Relaxed structures: Ta2CrFe

In Ta2CrFe, every Ta atom was replaced by Ti, V, Nb or W. Each began in the structure of Ta2CrFe, and the atoms and the lattice relaxed within its symmetry.

Ti2CrFe (Fm-3m), spin-polarized, relaxed in PBEsol (our DFT code):
{"group": "Fm-3m", "cell": {"a": 5.924}, "sites": [["Cr", "4a", 0, 0, 0], ["Fe", "4b", 0, 0, 0.5], ["Ti", "8c", 0.25, 0.25, 0.25]]}

Nb2CrFe (Fm-3m), relaxed in PBEsol (our DFT code):
{"group": "Fm-3m", "cell": {"a": 6.073}, "sites": [["Cr", "4a", 0, 0, 0], ["Fe", "4b", 0, 0, 0.5], ["Nb", "8c", 0.25, 0.25, 0.25]]}

Nb2CrFe (Fm-3m), relaxed in HSE06 (our DFT code):
{"group": "Fm-3m", "cell": {"a": 6.103}, "sites": [["Cr", "4a", 0, 0, 0], ["Fe", "4b", 0, 0, 0.5], ["Nb", "8c", 0.25, 0.25, 0.25]]}

W2CrFe (Fm-3m), spin-polarized, relaxed in PBEsol (our DFT code):
{"group": "Fm-3m", "cell": {"a": 5.973}, "sites": [["Cr", "4a", 0, 0, 0], ["Fe", "4b", 0, 0, 0.5], ["W", "8c", 0.25, 0.25, 0.25]]}

W2CrFe (Fm-3m), spin-polarized, relaxed in LDA (VASP):
{"group": "Fm-3m", "cell": {"a": 5.921}, "sites": [["Cr", "4a", 0, 0, 0], ["Fe", "4b", 0, 0, 0.5], ["W", "8c", 0.25, 0.25, 0.25]]}

W2CrFe (Fm-3m), spin-polarized, relaxed in HSE06 (our DFT code):
{"group": "Fm-3m", "cell": {"a": 6.058}, "sites": [["Cr", "4a", 0, 0, 0], ["Fe", "4b", 0, 0, 0.5], ["W", "8c", 0.25, 0.25, 0.25]]}

W2CrFe (Fm-3m), held on the lattice of Ta2CrFe, spin-polarized, relaxed in r2SCAN (our DFT code):
{"group": "Fm-3m", "cell": {"a": 6.107}, "sites": [["Cr", "4a", 0, 0, 0], ["Fe", "4b", 0, 0, 0.5], ["W", "8c", 0.25, 0.25, 0.25]]}

W2CrFe (Fm-3m), held on the lattice of Ta2CrFe, spin-polarized, relaxed in PBEsol (our DFT code):
{"group": "Fm-3m", "cell": {"a": 6.07}, "sites": [["Cr", "4a", 0, 0, 0], ["Fe", "4b", 0, 0, 0.5], ["W", "8c", 0.25, 0.25, 0.25]]}

W2CrFe (Fm-3m), held on the lattice of Ta2CrFe, spin-polarized, relaxed in HSE06 (our DFT code):
{"group": "Fm-3m", "cell": {"a": 6.108}, "sites": [["Cr", "4a", 0, 0, 0], ["Fe", "4b", 0, 0, 0.5], ["W", "8c", 0.25, 0.25, 0.25]]}
